Relaxed structures: CoNi4

In CoNi4, a fraction x of the Co atoms was replaced by Mn. Every composition used one cell of 15 atoms with 3 of these sites, and the atoms and the lattice relaxed.

CoNi4 (C2/m), spin-polarized, relaxed in r2SCAN (VASP):
{"group": "C2/m", "cell": {"a": 4.252, "b": 2.456, "c": 10.201, "beta": 97.92}, "sites": [["Co", "2a", 0, 0, 0], ["Ni", "4i", 0.1002, 0.5, 0.8001], ["Ni", "4i", 0.1999, 0, 0.5996]]}

CoNi4 (C2/m), spin-polarized, relaxed in PBEsol (VASP):
{"group": "C2/m", "cell": {"a": 4.234, "b": 2.447, "c": 10.111, "beta": 97.96}, "sites": [["Co", "2a", 0, 0, 0], ["Ni", "4i", 0.1004, 0.5, 0.8013], ["Ni", "4i", 0.2, 0, 0.6]]}

CoNi4 (C2/m), spin-polarized, relaxed in vdW-DF2 (VASP):
{"group": "C2/m", "cell": {"a": 4.407, "b": 2.545, "c": 10.546, "beta": 97.91}, "sites": [["Co", "2a", 0, 0, 0], ["Ni", "4i", 0.101, 0.5, 0.8019], ["Ni", "4i", 0.2002, 0, 0.6002]]}

MnCo2Ni12 (C2/m), spin-polarized, relaxed in PBEsol (VASP):
{"group": "C2/m", "cell": {"a": 4.248, "b": 7.362, "c": 10.147, "beta": 98.07}, "sites": [["Co", "4g", 0, 0.3334, 0], ["Mn", "2a", 0, 0, 0], ["Ni", "4i", 0.0984, 0.5, 0.8001], ["Ni", "4i", 0.1991, 0, 0.5992], ["Ni", "8j", 0.1006, 0.1674, 0.8], ["Ni", "8j", 0.2001, 0.3337, 0.5995]]}

MnCo2Ni12 (C2/m), spin-polarized, relaxed in vdW-DF2 (VASP):
{"group": "C2/m", "cell": {"a": 4.427, "b": 7.667, "c": 10.583, "beta": 98.07}, "sites": [["Co", "4g", 0, 0.3334, 0], ["Mn", "2a", 0, 0, 0], ["Ni", "4i", 0.0989, 0.5, 0.8005], ["Ni", "4i", 0.1992, 0, 0.5993], ["Ni", "8j", 0.1012, 0.1674, 0.8005], ["Ni", "8j", 0.2004, 0.3337, 0.5996]]}

Mn2CoNi12 (C2/m), spin-polarized, relaxed in PBEsol (VASP):
{"group": "C2/m", "cell": {"a": 4.249, "b": 7.362, "c": 10.16, "beta": 98.05}, "sites": [["Co", "2b", 0, 0.5, 0], ["Mn", "4g", 0, 0.1666, 0], ["Ni", "4i", 0.1004, 0, 0.8001], ["Ni", "4i", 0.2005, 0.5, 0.5993], ["Ni", "8j", 0.0996, 0.3335, 0.8001], ["Ni", "8j", 0.1993, 0.1671, 0.5992]]}

Mn2CoNi12 (C2/m), spin-polarized, relaxed in vdW-DF2 (VASP):
{"group": "C2/m", "cell": {"a": 4.453, "b": 7.712, "c": 10.581, "beta": 98.15}, "sites": [["Co", "2b", 0, 0.5, 0], ["Mn", "4g", 0, 0.1667, 0], ["Ni", "4i", 0.1024, 0, 0.8], ["Ni", "4i", 0.2009, 0.5, 0.5992], ["Ni", "8j", 0.0999, 0.3343, 0.8], ["Ni", "8j", 0.1995, 0.1671, 0.5989]]}

MnNi4 (C2/m), spin-polarized, relaxed in r2SCAN (VASP):
{"group": "C2/m", "cell": {"a": 4.417, "b": 2.55, "c": 10.123, "beta": 98.31}, "sites": [["Mn", "2a", 0, 0, 0], ["Ni", "4i", 0.0988, 0.5, 0.7971], ["Ni", "4i", 0.1991, 0, 0.5974]]}

MnNi4 (C2/m), spin-polarized, relaxed in PBEsol (VASP):
{"group": "C2/m", "cell": {"a": 4.222, "b": 2.438, "c": 10.124, "beta": 97.97}, "sites": [["Mn", "2a", 0, 0, 0], ["Ni", "4i", 0.1008, 0.5, 0.8025], ["Ni", "4i", 0.2, 0, 0.6]]}

MnNi4 (C2/m), spin-polarized, relaxed in vdW-DF2 (VASP) (doubtful):
{"group": "C2/m", "cell": {"a": 4.412, "b": 2.546, "c": 10.597, "beta": 97.97}, "sites": [["Mn", "2a", 0, 0, 0], ["Ni", "4i", 0.1009, 0.5, 0.8019], ["Ni", "4i", 0.2001, 0, 0.5996]]}
